Relaxed structures: Cu2NbVO6

A uniaxial stress strained Cu2NbVO6 along [0001]. Positive strain is tensile. The atoms and the rest of the lattice relaxed, so that the only stress is the imposed one.

Cu2NbVO6 (R3), -1.5% uniaxial strain along [0001], relaxed in r2SCAN (VASP):
{"group": "R3", "cell": {"a": 5.107, "c": 13.939}, "sites": [["Cu", "3a", 0, 0, 0.1383], ["Cu", "3a", 0, 0, 0.8644], ["Nb", "3a", 0, 0, 0.3543], ["O", "9b", 0.035, 0.334, 0.2553], ["O", "9b", 0.0411, 0.6833, 0.4103], ["V", "3a", 0, 0, 0.6461]]}

Cu2NbVO6 (R3), -1.5% uniaxial strain along [0001], relaxed in PBEsol (Quantum ESPRESSO):
{"group": "R3", "cell": {"a": 5.081, "c": 13.824}, "sites": [["Cu", "3a", 0, 0, 0.1378], ["Cu", "3a", 0, 0, 0.8641], ["Nb", "3a", 0, 0, 0.3533], ["O", "9b", 0.0324, 0.334, 0.2551], ["O", "9b", 0.0401, 0.6812, 0.4109], ["V", "3a", 0, 0, 0.6467]]}

Cu2NbVO6 (R3), -1.5% uniaxial strain along [0001], relaxed in HSE06 (VASP):
{"group": "R3", "cell": {"a": 5.112, "c": 14.349}, "sites": [["Cu", "3a", 0, 0, 0.1322], ["Cu", "3a", 0, 0, 0.8652], ["Nb", "3a", 0, 0, 0.3546], ["O", "9b", 0.0453, 0.3401, 0.2592], ["O", "9b", 0.0477, 0.6925, 0.4082], ["V", "3a", 0, 0, 0.6459]]}

Cu2NbVO6 (R3), -3% uniaxial strain along [0001], relaxed in r2SCAN (VASP):
{"group": "R3", "cell": {"a": 5.124, "c": 13.727}, "sites": [["Cu", "3a", 0, 0, 0.1371], ["Cu", "3a", 0, 0, 0.8657], ["Nb", "3a", 0, 0, 0.3546], ["O", "9b", 0.0353, 0.3342, 0.2547], ["O", "9b", 0.0414, 0.6836, 0.4108], ["V", "3a", 0, 0, 0.646]]}

Cu2NbVO6 (R3), -3% uniaxial strain along [0001], relaxed in PBEsol (Quantum ESPRESSO):
{"group": "R3", "cell": {"a": 5.1, "c": 13.614}, "sites": [["Cu", "3a", 0, 0, 0.1365], ["Cu", "3a", 0, 0, 0.8654], ["Nb", "3a", 0, 0, 0.3536], ["O", "9b", 0.0328, 0.3342, 0.2545], ["O", "9b", 0.0405, 0.6816, 0.4114], ["V", "3a", 0, 0, 0.6465]]}

Cu2NbVO6 (R3), -3% uniaxial strain along [0001], relaxed in HSE06 (VASP):
{"group": "R3", "cell": {"a": 5.127, "c": 14.131}, "sites": [["Cu", "3a", 0, 0, 0.1303], ["Cu", "3a", 0, 0, 0.8665], ["Nb", "3a", 0, 0, 0.3548], ["O", "9b", 0.0455, 0.3405, 0.2586], ["O", "9b", 0.0482, 0.6932, 0.409], ["V", "3a", 0, 0, 0.6458]]}

Cu2NbVO6 (R3), -4.5% uniaxial strain along [0001], relaxed in r2SCAN (VASP):
{"group": "R3", "cell": {"a": 5.142, "c": 13.515}, "sites": [["Cu", "3a", 0, 0, 0.1329], ["Cu", "3a", 0, 0, 0.8645], ["Nb", "3a", 0, 0, 0.6452], ["O", "9b", 0.0011, 0.3689, 0.0791], ["O", "9b", 0.0173, 0.7084, 0.2553], ["V", "3a", 0, 0, 0.3542]]}

Cu2NbVO6 (R3), -4.5% uniaxial strain along [0001], relaxed in PBEsol (Quantum ESPRESSO):
{"group": "R3", "cell": {"a": 5.119, "c": 13.403}, "sites": [["Cu", "3a", 0, 0, 0.135], ["Cu", "3a", 0, 0, 0.8668], ["Nb", "3a", 0, 0, 0.3539], ["O", "9b", 0.0331, 0.3345, 0.254], ["O", "9b", 0.0408, 0.682, 0.412], ["V", "3a", 0, 0, 0.6464]]}

Cu2NbVO6 (R3), -4.5% uniaxial strain along [0001], relaxed in HSE06 (VASP):
{"group": "R3", "cell": {"a": 5.142, "c": 13.912}, "sites": [["Cu", "3a", 0, 0, 0.1293], ["Cu", "3a", 0, 0, 0.8679], ["Nb", "3a", 0, 0, 0.3551], ["O", "9b", 0.0459, 0.3407, 0.2578], ["O", "9b", 0.0483, 0.6935, 0.4096], ["V", "3a", 0, 0, 0.6456]]}

Cu2NbVO6 (R3), -4.5% uniaxial strain along [0001], other dimensions held, relaxed in r2SCAN (VASP):
{"group": "R3", "cell": {"a": 5.09, "c": 13.515}, "sites": [["Cu", "3a", 0, 0, 0.1339], ["Cu", "3a", 0, 0, 0.8625], ["Nb", "3a", 0, 0, 0.6451], ["O", "9b", 0.0147, 0.7075, 0.2552], ["O", "9b", 0.0345, 0.3338, 0.413], ["V", "3a", 0, 0, 0.354]]}

Cu2NbVO6 (R3), -4.5% uniaxial strain along [0001], other dimensions held, relaxed in PBEsol (Quantum ESPRESSO):
{"group": "R3", "cell": {"a": 5.062, "c": 13.403}, "sites": [["Cu", "3a", 0, 0, 0.1372], ["Cu", "3a", 0, 0, 0.8657], ["Nb", "3a", 0, 0, 0.354], ["O", "9b", 0.0005, 0.3655, 0.9201], ["O", "9b", 0.04, 0.6793, 0.4121], ["V", "3a", 0, 0, 0.6465]]}

Cu2NbVO6 (R3), -4.5% uniaxial strain along [0001], other dimensions held, relaxed in HSE06 (VASP):
{"group": "R3", "cell": {"a": 5.103, "c": 13.912}, "sites": [["Cu", "3a", 0, 0, 0.1323], ["Cu", "3a", 0, 0, 0.8671], ["Nb", "3a", 0, 0, 0.3549], ["O", "9b", 0.0446, 0.339, 0.2572], ["O", "9b", 0.0476, 0.6912, 0.4094], ["V", "3a", 0, 0, 0.6456]]}
